Relaxed structures: Fe2Hf3Si4

In Fe2Hf3Si4, every Fe atom was replaced by Mn, Co or Cu. Each began in the structure of Fe2Hf3Si4, and the atoms and the lattice relaxed within its symmetry.

Mn2Hf3Si4 (C2/m), relaxed in PBEsol (Quantum ESPRESSO):
{"group": "C2/m", "cell": {"a": 9.618, "b": 3.97, "c": 7.48, "beta": 109.7}, "sites": [["Hf", "2a", 0, 0, 0], ["Hf", "4i", 0.1295, 0.5, 0.6915], ["Mn", "4i", 0.1787, 0.5, 0.356], ["Si", "4i", 0.0904, 0, 0.4059], ["Si", "4i", 0.2162, 0.5, 0.0751]]}

Co2Hf3Si4 (C2/m), relaxed in PBEsol (Quantum ESPRESSO):
{"group": "C2/m", "cell": {"a": 9.751, "b": 3.849, "c": 7.402, "beta": 108.44}, "sites": [["Co", "4i", 0.1884, 0.5, 0.3643], ["Hf", "2a", 0, 0, 0], ["Hf", "4i", 0.1243, 0.5, 0.6937], ["Si", "4i", 0.087, 0, 0.403], ["Si", "4i", 0.215, 0.5, 0.0757]]}

Cu2Hf3Si4 (C2/m), relaxed in PBEsol (Quantum ESPRESSO):
{"group": "C2/m", "cell": {"a": 9.786, "b": 3.863, "c": 7.669, "beta": 110.35}, "sites": [["Cu", "4i", 0.1732, 0.5, 0.3324], ["Hf", "2a", 0, 0, 0], ["Hf", "4i", 0.1238, 0.5, 0.6956], ["Si", "4i", 0.0873, 0, 0.4121], ["Si", "4i", 0.2184, 0.5, 0.0652]]}
